Relaxed structures: Pd5CoSi2Ge

A uniaxial stress strained Pd5CoSi2Ge along [100]. Positive strain is tensile. Indices refer to the conventional cell of the ordered crystal (Amm2). On the hexagonal axes of the simpler crystal in which Co and Pd aren't told apart, [100] is of the type <0001>. The atoms and the rest of the lattice relaxed, so that the only stress is the imposed one.

Pd5CoSi2Ge (Amm2), -1% uniaxial strain along [100], relaxed in PBEsol (VASP):
{"group": "Amm2", "cell": {"a": 3.545, "b": 11.151, "c": 6.233}, "sites": [["Co", "2a", 0, 0, 0.2636], ["Ge", "2b", 0.5, 0, 0.0171], ["Pd", "2b", 0.5, 0, 0.591], ["Pd", "4d", 0, 0.1344, 0.8641], ["Pd", "4e", 0.5, 0.195, 0.2133], ["Si", "4d", 0, 0.16, 0.4869]]}

Pd5CoSi2Ge (Amm2), -2% uniaxial strain along [100], relaxed in PBEsol (VASP):
{"group": "Amm2", "cell": {"a": 3.509, "b": 11.193, "c": 6.264}, "sites": [["Co", "2a", 0, 0, 0.2648], ["Ge", "2b", 0.5, 0, 0.017], ["Pd", "2b", 0.5, 0, 0.5922], ["Pd", "4d", 0, 0.1349, 0.8634], ["Pd", "4e", 0.5, 0.1944, 0.2124], ["Si", "4d", 0, 0.16, 0.4872]]}

Pd5CoSi2Ge (Amm2), -3% uniaxial strain along [100], relaxed in PBEsol (VASP):
{"group": "Amm2", "cell": {"a": 3.473, "b": 11.235, "c": 6.297}, "sites": [["Co", "2a", 0, 0, 0.266], ["Ge", "2b", 0.5, 0, 0.0169], ["Pd", "2b", 0.5, 0, 0.5933], ["Pd", "4d", 0, 0.1354, 0.8627], ["Pd", "4e", 0.5, 0.1938, 0.2116], ["Si", "4d", 0, 0.1601, 0.4877]]}

Pd5CoSi2Ge (Amm2), -3% uniaxial strain along [100], other dimensions held, relaxed in PBEsol (VASP):
{"group": "Amm2", "cell": {"a": 3.473, "b": 11.111, "c": 6.201}, "sites": [["Co", "2a", 0, 0, 0.2655], ["Ge", "2b", 0.5, 0, 0.018], ["Pd", "2b", 0.5, 0, 0.5923], ["Pd", "4d", 0, 0.1344, 0.8644], ["Pd", "4e", 0.5, 0.1959, 0.2101], ["Si", "4d", 0, 0.1604, 0.4876]]}
